Computed properties of Cs2PtGe2 (P-3m1)

Cs2PtGe2 was built from K2PtC2 (P-3m1) by replacing K by Cs, then replacing C by Ge.

Method
Structure relaxed by PBEsol in the program VASP. Relaxed separately: the machine-learned potential PET-OMAD-S, MS2 (VASP) and PBE (ABINIT).

Computing times, on virtual CPUs of a shared server
Method | k-points | One run
PBEsol (VASP) | 5×5×5 | not given
PBE (ABINIT) | 5×5×5 | 3.9 min on 16 CPUs
MS2 (VASP) | 5×5×5 | not given
PET-OMAD-S | n/a | under 1 s on 1 CPU
One run is the wall time to compute the 5-atom cell from scratch, at fixed geometry with those k-points, plus any analysis of its bands, orbitals and charges, which differs between methods.

A machine-learned potential finds that this structure, once disturbed, distorts and gains at least 45 meV per atom. Spin-orbit coupling is left out of the properties listed below, though the crystal holds Pt.

Structure
The crystal is trigonal (P-3m1). Its primitive cell in extended XYZ format, in Å:
5
Lattice="3.0665 -5.3113 0 3.0665 5.3113 0 0 0 6.8135" pbc="T T T"
Ge 0 0 5.72
Ge 0 0 1.094
Cs 3.066 -1.77 4.761
Cs 3.066 1.77 2.052
Pt 0 0 3.407

Properties
Property | PBEsol | PET-OMAD-S | MS2 | PBE
Band gap (eV) | 0.28 | n/a | 0.35 | n/a
Formation energy (eV/atom) | −0.050 | −0.038 | −0.018 | −0.122
Volume per atom (Å³) | 44.39 | 43.83 | 45.04 | 47.83
Harmonic-mean electron mass (m_e) | n/a | n/a | 0.198 | n/a
Highest TO phonon at Γ (cm⁻¹) | 395 | 392 | n/a | n/a

The PBEsol gap is so narrow that the bands may be crossed or inverted.

Stability
At 0 K, PBEsol finds almost no stiffness against one strain.